Relaxed structures: PtNiAl3

In strained PtNiAl3, one Al atom in 18 (next to 6 Al, 2 Ni and 3 Pt) was replaced by Si or Zn. All runs used one cell of 30 atoms, in which the atoms and the lattice normal to the strained plane relaxed.

PtNiAl3 (Cm), under -0.5% of biaxial strain in the (11-20) plane, relaxed in PBEsol:
{"group": "Cm", "cell": {"a": 7.081, "b": 4.122, "c": 5.015, "beta": 90.0}, "sites": [["Al", "2a", 0.1676, 0.5, 0.6367], ["Al", "2a", 0.3329, 0, 0.3482], ["Al", "2a", 0.4996, 0.5, 0.0201], ["Ni", "2a", 0.1664, 0.5, 0.1507], ["Pt", "2a", 0.3334, 0, 0.8444]]}

Si substituting for Al (next to 6 Al, 2 Ni and 3 Pt) in PtNiAl3 (Cm), under -0.5% of biaxial strain in the (11-20) plane, 1 in 18, relaxed in PBEsol:
30
Lattice="0 -7.0808 0 0 -3.5404 -6.1694 10.0296 0 0" pbc="T T T"
Al 1.742 -5.893 -6.16
Pt 4.235 -5.896 -6.159
Pt 9.228 -5.869 -6.114
Al 6.757 -9.428 -4.113
Al 0.117 -7.116 -4.113
Al 5.105 -7.081 -4.113
Ni 0.73 -4.72 -4.113
Al 3.196 -4.726 -4.113
Ni 5.862 -4.72 -4.113
Si 8.201 -4.725 -4.113
Al 1.742 -2.37 -4.113
Pt 4.236 -2.373 -4.113
Pt 9.228 -2.424 -4.113
Ni 0.747 -8.259 -2.057
Ni 5.777 -8.26 -2.057
Al 1.742 -5.893 -2.066
Pt 4.235 -5.896 -2.066
Pt 9.228 -5.869 -2.112
Al 5.106 -3.538 -2.055
Al 3.191 -1.185 -2.056
Al 8.211 -1.185 -2.056
Al 6.757 -5.904 -2.047
Al 0.118 -3.52 -2.023
Al 0.118 -7.06 -0.033
Al 5.106 -7.078 -0.002
Ni 0.747 -4.719 0
Al 3.191 -4.725 0
Ni 5.777 -4.719 0
Al 8.211 -4.725 -0.001
Al 6.757 -2.363 -0.009

Zn substituting for Al (next to 6 Al, 2 Ni and 3 Pt) in PtNiAl3 (Cm), under -0.5% of biaxial strain in the (11-20) plane, 1 in 18, relaxed in PBEsol:
30
Lattice="0 -7.0808 0 0 -3.5404 -6.1813 10.0296 0 0" pbc="T T T"
Al 0.075 -3.548 -6.162
Al 6.779 -5.876 -6.141
Al 1.751 -9.434 -4.121
Pt 4.238 -9.439 -4.121
Pt 9.266 -9.401 -4.121
Al 0.07 -7.056 -4.121
Al 5.123 -7.086 -4.121
Ni 0.755 -4.718 -4.121
Al 3.183 -4.726 -4.121
Ni 5.713 -4.719 -4.121
Zn 8.17 -4.73 -4.121
Al 6.779 -2.403 -4.121
Ni 0.77 -8.26 -2.061
Ni 5.776 -8.259 -2.06
Al 1.752 -5.9 -2.059
Pt 4.238 -5.902 -2.059
Al 6.779 -5.876 -2.1
Al 0.075 -3.548 -2.079
Al 5.123 -3.533 -2.053
Al 3.198 -1.187 -2.06
Al 8.199 -1.187 -2.061
Pt 9.266 -5.922 -2.023
Al 5.123 -7.074 -0.007
Ni 0.77 -4.72 0
Al 3.198 -4.727 0
Ni 5.776 -4.718 0
Al 8.199 -4.727 0
Al 1.752 -2.359 -0.002
Pt 4.238 -2.361 -0.002
Pt 9.266 -2.381 -0.038
